Relaxed structures: CsKSiF6

Films of CsKSiF6 with (110) faces were cut to different thicknesses. Each has the bulk's composition, and bare surfaces. The in-plane lattice was held at the bulk's, and all atoms relaxed.

The (110) surface of CsKSiF6 (F-43m), 6.1 Å film, relaxed in PBEsol (Quantum ESPRESSO):
18
Lattice="8.5564 0 0 0 6.0503 0 0 0 18.4573" pbc="T T F"
F 4.492 1.789 6.795
F 4.492 4.261 6.795
Cs 2.157 0 7.373
F 2.633 3.025 7.74
Si 4.342 3.025 7.94
K 6.048 0 8.2
F 6.02 3.025 8.201
F 4.161 1.825 9.175
F 4.161 4.226 9.175
F 8.439 1.201 9.282
F 8.439 4.85 9.282
F 1.742 0 10.256
K 1.77 3.025 10.257
Si 0.063 0 10.517
F 6.911 0 10.717
Cs 6.435 3.025 11.084
F 0.214 1.236 11.662
F 0.214 4.814 11.662

The (110) surface of CsKSiF6 (F-43m), 9.1 Å film, relaxed in PBEsol (Quantum ESPRESSO):
27
Lattice="8.5564 0 0 0 6.0503 0 0 0 21.4847" pbc="T T F"
F 4.323 1.785 6.645
F 4.323 4.266 6.645
Cs 2.101 0 7.56
F 2.578 3.025 7.802
Si 4.286 3.025 7.789
F 5.99 3.025 7.87
K 5.984 0 8.085
F 4.249 1.818 9.04
F 4.249 4.232 9.04
F 0.082 1.203 9.531
F 0.082 4.847 9.531
Si 0.099 0 10.742
F 1.797 0 10.742
F 6.925 0 10.742
K 2.287 3.025 10.742
Cs 6.524 3.025 10.742
F 0.082 1.203 11.954
F 0.082 4.847 11.954
F 4.249 1.818 12.444
F 4.249 4.232 12.444
K 5.984 0 13.4
F 5.99 3.025 13.615
F 2.578 3.025 13.682
Si 4.286 3.025 13.696
Cs 2.101 0 13.925
F 4.323 1.785 14.84
F 4.323 4.266 14.84

The (110) surface of CsKSiF6 (F-43m), 12.1 Å film, relaxed in PBEsol (Quantum ESPRESSO):
36
Lattice="8.5564 0 0 0 6.0503 0 0 0 24.5122" pbc="T T F"
F 4.489 1.789 6.56
F 4.489 4.262 6.56
Cs 2.158 0 7.175
F 2.619 3.025 7.489
Si 4.327 3.025 7.702
K 6.013 0 8.012
F 5.998 3.025 7.988
F 4.126 1.821 8.932
F 4.126 4.229 8.932
F 8.501 1.202 9.11
F 8.501 4.848 9.11
F 1.769 0 10.149
K 1.851 3.025 10.079
Si 0.075 0 10.325
F 6.932 0 10.506
Cs 6.341 3.025 10.94
F 0.208 1.223 11.509
F 0.208 4.827 11.509
F 4.486 1.802 13.003
F 4.486 4.249 13.003
Cs 2.063 0 13.572
F 2.654 3.025 14.006
Si 4.353 3.025 14.188
K 6.129 0 14.434
F 6.047 3.025 14.363
F 4.223 1.823 15.403
F 4.223 4.228 15.403
F 8.404 1.204 15.58
F 8.404 4.846 15.58
F 1.72 0 16.524
K 1.735 3.025 16.5
Si 0.048 0 16.81
F 6.897 0 17.023
Cs 6.437 3.025 17.338
F 0.211 1.237 17.953
F 0.211 4.814 17.953
